Relaxed structures: Sn2Si3C4Ge

One point defect at a time was put into Sn2Si3C4Ge: C vacancy (next to 3 Si and 1 Sn); Ge-on-C antisite (next to 1 Si); Si vacancy (next to 4 C). The perfect cell has 40 atoms. Its lattice was held, and the atoms relaxed.

A neutral C vacancy (next to 3 Si and 1 Sn) in Sn2Si3C4Ge (P3m1), 40-atom cell, relaxed in PBE:
{"group": "P3m1", "cell": {"a": 6.883, "c": 14.43}, "sites": [["C", "1b", "1/3", "2/3", 0.7332], ["C", "1c", "2/3", "1/3", 0.5636], ["C", "1c", "2/3", "1/3", 0.9407], ["C", "3d", 0.167, 0.334, 0.5622], ["C", "3d", 0.1718, 0.3437, 0.9451], ["C", "3d", 0.3313, 0.1657, 0.7345], ["C", "3d", 0.3349, 0.1675, 0.1497], ["Ge", "1a", 0, 0, 0.3524], ["Ge", "3d", 0.5007, 0.0013, 0.3476], ["Si", "1a", 0, 0, 0.1857], ["Si", "1b", "1/3", "2/3", 0.6041], ["Si", "1c", "2/3", "1/3", 0.4319], ["Si", "3d", 0.168, 0.336, 0.4299], ["Si", "3d", 0.3324, 0.1662, 0.6046], ["Si", "3d", 0.5081, 0.0161, 0.1792], ["Sn", "1b", "1/3", "2/3", 0.0246], ["Sn", "1c", "2/3", "1/3", 0.7897], ["Sn", "3d", 0.1682, 0.3365, 0.7934], ["Sn", "3d", 0.3317, 0.1659, 0.9946]]}

A neutral Ge-on-C antisite (next to 1 Si) in Sn2Si3C4Ge (P3m1), 40-atom cell, relaxed in PBE:
{"group": "P3m1", "cell": {"a": 6.883, "c": 14.43}, "sites": [["C", "1a", 0, 0, 0.1531], ["C", "1b", "1/3", "2/3", 0.5652], ["C", "1b", "1/3", "2/3", 0.9403], ["C", "3d", 0.0026, 0.5013, 0.1536], ["C", "3d", 0.3384, 0.1692, 0.9482], ["C", "3d", 0.3484, 0.1742, 0.5568], ["C", "3d", 0.5008, 0.0016, 0.7332], ["Ge", "1a", 0, 0, 0.7244], ["Ge", "1c", "2/3", "1/3", 0.3457], ["Ge", "3d", 0.1678, 0.3356, 0.3544], ["Si", "1a", 0, 0, 0.5704], ["Si", "1b", "1/3", "2/3", 0.4339], ["Si", "1c", "2/3", "1/3", 0.1856], ["Si", "3d", 0.1672, 0.3344, 0.1901], ["Si", "3d", 0.3412, 0.1706, 0.4269], ["Si", "3d", 0.503, 0.0061, 0.6034], ["Sn", "1a", 0, 0, 0.9971], ["Sn", "1b", "1/3", "2/3", 0.7872], ["Sn", "3d", 0.0042, 0.5021, 0.0005], ["Sn", "3d", 0.3566, 0.1783, 0.7986]]}

A neutral Si vacancy (next to 4 C) in Sn2Si3C4Ge (P3m1), 40-atom cell, relaxed in PBE:
{"group": "P3m1", "cell": {"a": 6.883, "c": 14.43}, "sites": [["C", "1a", 0, 0, 0.1509], ["C", "1a", 0, 0, 0.738], ["C", "1b", "1/3", "2/3", 0.5653], ["C", "1b", "1/3", "2/3", 0.9399], ["C", "3d", 0.002, 0.501, 0.1507], ["C", "3d", 0.335, 0.1675, 0.941], ["C", "3d", 0.3897, 0.1948, 0.5599], ["C", "3d", 0.5001, 0.0002, 0.7343], ["Ge", "1c", "2/3", "1/3", 0.3496], ["Ge", "3d", 0.1679, 0.3358, 0.3548], ["Si", "1b", "1/3", "2/3", 0.4364], ["Si", "1c", "2/3", "1/3", 0.1847], ["Si", "3d", 0.1668, 0.3336, 0.1869], ["Si", "3d", 0.3337, 0.1668, 0.4375], ["Si", "3d", 0.5038, 0.0076, 0.6054], ["Sn", "1a", 0, 0, 0.9924], ["Sn", "1b", "1/3", "2/3", 0.7877], ["Sn", "3d", 0.3287, 0.1644, 0.7864], ["Sn", "3d", 0.5, 0, 0.9938]]}
